Crystal record: Ru3Cu (Pmmm)

This crystal was derived from Ir3Cu (Pmmm) by replacing Ir by Ru.

Method
The DFT code relaxed the cell in r2SCAN, with the DFT code's soft PAW datasets, plane waves to 500 eV, Gaussian smearing of 0.1 eV. A copy was also relaxed with the hybrid HSE06.

Computing times, on virtual CPUs of a shared AMD EPYC server
Method | k-points | One run
r2SCAN | 15×11×8 | 73 s on 1 CPU
r2SCAN+SOC | 15×11×8 | 94 s on 4 CPUs
HSE06 | 12×9×7 | 47 s on 4 CPUs
PBEsol+DMFT (w2dynamics) | 18×12×10 | not given
One run is the wall time to compute the 4-atom cell from scratch, at fixed geometry with those k-points, plus any analysis of its bands, orbitals and charges, which differs between methods. DMFT's k-points and times are for primitive cells, which can have fewer atoms, and one run covers its bands and all the iterations of its loop.

The plasma energy is the unscreened one, from the bands' slopes on the Fermi surface, which was sampled on a fine grid of its own, and not on the k-mesh. It is not the plasmon's energy, which is shifted by transitions between bands. Among metals that have been measured, Drude fits to optical data mostly come within 10% of such values for simple and noble metals. They are up to about 40% lower for transition metals and their compounds, and lower still for strongly correlated ones. The mean over directions is a root mean square. The resistivity is only the part that phonons cause in a perfect, ordered crystal, by the Boltzmann equation with harmonic phonons and no thermal expansion. In tests, half of 74 compounds measured 1.1 to 2 times r2SCAN's value, or 1.2 to 2.1 times PBEsol's, in part from their defects. A quarter measured more, carbides often several times as much, and a few about a third less than was computed. With a mean free path under about 3 nm a real metal's resistivity begins to saturate. That is left out, and may be why PBEsol puts titanium's and vanadium's about 25% high. Vanadium's is 60% high in r2SCAN, which makes its coupling too strong. The mean over directions is the inverse of the mean conductivity, and is near a polycrystal's value. HSE06 tends to make a metal's bands too wide and its moments too large, so a GGA is often nearer to measurement.

Properties
Property | r2SCAN | HSE06
Formation energy (eV/atom) | 0.222 | 0.283
Volume per atom (Å³) | 13.10 | 12.92
Resistivity from phonons at 300 K (mean over directions), in μΩ cm | 24.2 | n/a
Drude plasma energy (mean over directions), in eV | 6.39 | n/a

It has no band gap in r2SCAN, and the states at the Fermi level are mainly Ru d. It has none in HSE06 either. Dynamical mean-field theory (PBEsol+DMFT in w2dynamics; U = 9.4 eV and J = 0.98 eV on Cu d; U = 4.7 eV and J = 0.62 eV on Ru d) describes the paramagnet at 600 K. Such results depend on U and J. The paramagnet is a Fermi liquid. It has a mass enhancement of 1.2 and no large unscreened d moment.

Stability
At 0 K, r2SCAN finds no imaginary vibration in a supercell of 160 atoms. In r2SCAN it is unstable against its elements.

Structure
data_Ru3Cu
_symmetry_space_group_name_H-M 'Pmmm'
_symmetry_Int_Tables_number 47
_cell_length_a 2.678
_cell_length_b 3.767
_cell_length_c 5.196
_cell_angle_alpha 90
_cell_angle_beta 90
_cell_angle_gamma 90
loop_
_atom_site_label
_atom_site_fract_x
_atom_site_fract_y
_atom_site_fract_z
Cu1 0 0 0.5
Ru1 0 0 0
Ru2 0.5 0.5 0.2583